Cs2SiCl6 (Fm-3m)

Cs2SiCl6 was derived from Cs2PbCl6 (Fm-3m) by replacing Pb by Si.

r2SCAN: meta-GGA DFT (VASP), gave the structure
HSE06: hybrid DFT (VASP), at the r2SCAN geometry

Computing times, on virtual CPUs of a shared AMD EPYC server
Method | k-points | One run
r2SCAN (VASP) | 4×4×4 | not given
MS2 (GPAW) | 4×4×4 | 5.1 min on 2 CPUs
TASK (GPAW) | 4×4×4 | 2.4 min on 2 CPUs
HSE06 (VASP) | 2×2×2 | not given
B3PW91 (PySCF) | 2×2×2 | not given
HSE06+BSE (VASP) | 4×4×4 | not given
One run is the wall time to compute the 9-atom cell from scratch, at fixed geometry with those k-points, plus any analysis of its bands, orbitals and charges, which differs between methods. The time of a method with +BSE in its name includes its semilocal bands and screening, but not the run whose gap it borrows.

For the thermal conductivity, force constants were fitted to randomly displaced supercells, with k-meshes of their own, for the phonons' Boltzmann equation with three-phonon, four-phonon and isotope scattering. The crystal is perfect, ordered and at its 0 K volume, and conduction and scattering by electrons are left out. With r2SCAN or PBEsol, half of about 90 measured crystals came within a fifth and nine in ten within a factor of 2, not counting the softest and most anharmonic, for which no value is given. Heat that tunnels between modes is added, by Wigner's formula. Where no program gave Born charges under r2SCAN, PBEsol's were used, which in eleven tests changed a value by up to 4%. Where vibrations are sensitive to thermal motion, as here, PBEsol has typically come out a sixth too low. A learned potential lacks long-range dipole forces, and is typically 10 to 25% from DFT.

Method | Band gap (eV) | Formation energy (eV/atom) | Volume per atom (Å³) | Mean lattice thermal conductivity at 300 K (W/(m K))
r2SCAN | 3.87 | −1.792 | 29.97 | 0.895
HSE06 | 4.73 | n/a | n/a | n/a

In r2SCAN the gap is direct; the valence edge is mainly Cl p; the conduction edge is mainly Si s and Cl p. PBEsol in the program GPAW disagrees on the mean lattice thermal conductivity at 300 K, giving 0.640 W/(m K). Excitons were added by the Bethe-Salpeter equation (HSE06+BSE, in VASP), on PBEsol bands moved rigidly to the gap of HSE06. In tests, such excitons' binding energies lay up to 35% above those of published calculations. The ions are held still. In a polar crystal their screening weakens the real binding, at times severalfold if it is well under 1 eV. The equation's k-mesh and limited bands can put its refractive index 5% off, or 10% near the absorption edge. HSE06's gap is often 1 to 3 eV too narrow in a wide-gap crystal, and about 1 eV in a thin film, which puts the excitons too low by as much, and an index up to 15% too high. In HSE06+BSE, the lowest direct exciton's binding energy is 1.55 eV and the mean refractive index at 589 nm is 1.82. The binding energy counts from the smallest direct gap, and that exciton is dark or weak.

At 0 K, r2SCAN finds no imaginary vibration at the zone centre.

The crystal is cubic (Fm-3m). Its primitive cell in extended XYZ format, in Å:
9
Lattice="0 5.1284 5.1284 5.1284 0 5.1284 5.1284 5.1284 0" pbc="T T T"
Cl 2.231 5.128 5.128
Cl 8.026 5.128 5.128
Cl 5.128 2.231 5.128
Cl 5.128 8.026 5.128
Cl 5.128 5.128 2.231
Cl 5.128 5.128 8.026
Cs 2.564 2.564 2.564
Cs 7.693 7.693 7.693
Si 0 0 0